Relaxed structures: Au2SnBi

The outermost plane of Bi on both faces of a (001) film of Au2SnBi was replaced by In or Sb. The film has 8 atoms in its cell. They relaxed, at the in-plane lattice that an earlier step gave it.

A (001) film of Au2SnBi, about 8 Å thick ({10-10} on the underlying hexagonal axes), relaxed in PBEsol (GPAW):
8
Lattice="4.3764 0 0 0 5.54 0 0 0 19.6389" pbc="T T F"
Bi 0 2.77 6.691
Au 2.188 1.39 8.014
Au 2.188 4.15 8.014
Sn 0 0 8.979
Sn 2.188 2.77 10.66
Au 0 1.38 11.625
Au 0 4.16 11.625
Bi 2.188 0 12.948

A (001) film of Au2SnBi, about 8 Å thick ({10-10} on the underlying hexagonal axes), relaxed in LDA (our DFT code):
8
Lattice="4.3764 0 0 0 5.54 0 0 0 19.6389" pbc="T T F"
Bi 0 2.77 6.764
Au 2.188 1.391 8.057
Au 2.188 4.149 8.057
Sn 0 0 8.976
Sn 2.188 2.77 10.663
Au 0 1.379 11.582
Au 0 4.161 11.582
Bi 2.188 0 12.875

A (001) film of Au2SnBi, about 8 Å thick ({10-10} on the underlying hexagonal axes), relaxed in r2SCAN (our DFT code):
8
Lattice="4.3764 0 0 0 5.54 0 0 0 19.6389" pbc="T T F"
Bi 0 2.77 6.638
Au 2.188 1.393 7.985
Au 2.188 4.147 7.985
Sn 0 0 8.937
Sn 2.188 2.77 10.702
Au 0 1.377 11.654
Au 0 4.163 11.654
Bi 2.188 0 13.001

A (001) film of Au2SnBi, about 8 Å thick ({10-10} on the underlying hexagonal axes), with In for the outermost Bi, relaxed in PBEsol (GPAW):
8
Lattice="4.3764 0 0 0 5.54 0 0 0 19.2466" pbc="T T F"
In 0 2.77 6.852
Au 2.188 1.379 7.817
Au 2.188 4.161 7.817
Sn 0 0 8.894
Sn 2.188 2.77 10.353
Au 0 1.391 11.43
Au 0 4.15 11.43
In 2.188 0 12.395

A (001) film of Au2SnBi, about 8 Å thick ({10-10} on the underlying hexagonal axes), with In for the outermost Bi, relaxed in LDA (our DFT code):
8
Lattice="4.3764 0 0 0 5.54 0 0 0 19.2466" pbc="T T F"
In 0 2.77 6.97
Au 2.188 1.381 7.881
Au 2.188 4.159 7.881
Sn 0 0 8.874
Sn 2.188 2.77 10.372
Au 0 1.389 11.365
Au 0 4.151 11.365
In 2.188 0 12.277

A (001) film of Au2SnBi, about 8 Å thick ({10-10} on the underlying hexagonal axes), with In for the outermost Bi, relaxed in r2SCAN (our DFT code):
8
Lattice="4.3764 0 0 0 5.54 0 0 0 19.2466" pbc="T T F"
In 0 2.77 6.757
Au 2.188 1.385 7.791
Au 2.188 4.155 7.791
Sn 0 0 8.88
Sn 2.188 2.77 10.366
Au 0 1.385 11.455
Au 0 4.155 11.455
In 2.188 0 12.489

A (001) film of Au2SnBi, about 8 Å thick ({10-10} on the underlying hexagonal axes), with Sb for the outermost Bi, relaxed in PBEsol (GPAW):
8
Lattice="4.3764 0 0 0 5.54 0 0 0 19.2466" pbc="T T F"
Sb 0 2.77 6.639
Au 2.188 1.394 7.791
Au 2.188 4.146 7.791
Sn 0 0 8.784
Sn 2.188 2.77 10.463
Au 0 1.376 11.456
Au 0 4.164 11.456
Sb 2.188 0 12.608

A (001) film of Au2SnBi, about 8 Å thick ({10-10} on the underlying hexagonal axes), with Sb for the outermost Bi, relaxed in LDA (our DFT code):
8
Lattice="4.3764 0 0 0 5.54 0 0 0 19.2466" pbc="T T F"
Sb 0 2.77 6.713
Au 2.188 1.396 7.836
Au 2.188 4.144 7.836
Sn 0 0 8.785
Sn 2.188 2.77 10.461
Au 0 1.374 11.411
Au 0 4.166 11.411
Sb 2.188 0 12.533

A (001) film of Au2SnBi, about 8 Å thick ({10-10} on the underlying hexagonal axes), with Sb for the outermost Bi, relaxed in r2SCAN (our DFT code):
8
Lattice="4.3764 0 0 0 5.54 0 0 0 19.2466" pbc="T T F"
Sb 0 2.77 6.563
Au 2.188 1.397 7.75
Au 2.188 4.143 7.75
Sn 0 0 8.726
Sn 2.188 2.77 10.521
Au 0 1.373 11.496
Au 0 4.167 11.496
Sb 2.188 0 12.683
